Hexagonal ZrVAs2 from first principles

This crystal was derived from ZrTiAs2 (P63mc) by replacing Ti by V.

The geometry is from r2SCAN (our DFT code, 500 eV cutoff) under symmetry constraints. Single-point runs followed with PBEsol+SOC (VASP). Values from the hybrid HSE06 (our DFT code) and PBEsol (our DFT code) follow a separate relaxation.

Computing times, on virtual CPUs of a shared AMD EPYC server
Method | k-points | One run
r2SCAN (our DFT code) | 12×12×3 | 76 s on 1 CPU
r2SCAN (VASP) | 12×12×3 | not given
PBEsol (our DFT code) | 12×12×3 | 54 s on 1 CPU
PBEsol+SOC (VASP) | 12×12×3 | not given
TM (VASP) | 12×12×3 | not given
r2SCAN+D3(BJ) (our DFT code) | 12×12×3 | 68 s on 1 CPU
HSE06 (our DFT code) | 10×10×3 | 49 s on 12 CPUs
PBEsol+DMFT (w2dynamics) | 12×12×4 | not given
One run is the wall time to compute the 8-atom cell from scratch, at fixed geometry with those k-points, plus any analysis of its bands, orbitals and charges, which differs between methods. DMFT's k-points and times are for primitive cells, which can have fewer atoms, and one run covers its bands and all the iterations of its loop.

A machine-learned potential finds that this structure, once disturbed, distorts and gains at least 9 meV per atom. r2SCAN tends to overstate a metal's moments. HSE06 tends to make a metal's bands too wide and its moments too large, so a GGA is often nearer to measurement. The density of states is a broadened average over interpolated bands, and can be 20% or more from the value at the Fermi level itself. Bulk ZrVAs2 was computed with parallel spins. At its relaxed geometry under PBEsol, the lower of two antiparallel starts ends about 15 meV per magnetic atom lower, so the moment, gap and stability given are not the ground state's. That test may not hold for r2SCAN, which finds much larger moments.

Property | r2SCAN | HSE06 | PBEsol | PBEsol+SOC
Formation energy (eV/atom) | −0.947 | −1.074 | −0.769 | n/a
Spin moment per atom (μB) | 0.57 | 0.64 | 0.22 | 0.37
Volume per atom (Å³) | 18.96 | 19.09 | 17.59 | n/a
Bulk modulus (GPa) | n/a | n/a | 124 | n/a
Density of states at E_F (states/eV per atom) | 0.59 | 0.21 | 0.87 | 0.99
Shear modulus (GPa) | n/a | n/a | 35 | n/a

It has no band gap in r2SCAN. It has none in HSE06 either. Dynamical mean-field theory (PBEsol+DMFT in w2dynamics; U = 4.9 eV and J = 0.64 eV on V d; a static U of 2 eV on As p) describes the paramagnet at 600 K. Such results depend on U and J, and some true Mott insulators stay metals. The paramagnet is a bad metal, in which d electrons of V scatter too strongly to form quasiparticles, so it has no mass enhancement. It has unscreened d moments of up to 2.1 μB.

At 0 K, PBEsol finds no imaginary vibration at the zone centre, though the machine-learned potential SevenNet-l3i5 finds it unstable, with imaginary vibration in a supercell of 32 atoms (down to 62i cm⁻¹).

The crystal is hexagonal, P63mc (No. 186), with a = 3.822 Å, c = 11.987 Å. Its sites are V 2b (1/3, 2/3, 0.2663); As 2a (0, 0, 0.3696), 2b (2/3, 1/3, 0.1406); Zr 2b (1/3, 2/3, 0.0025).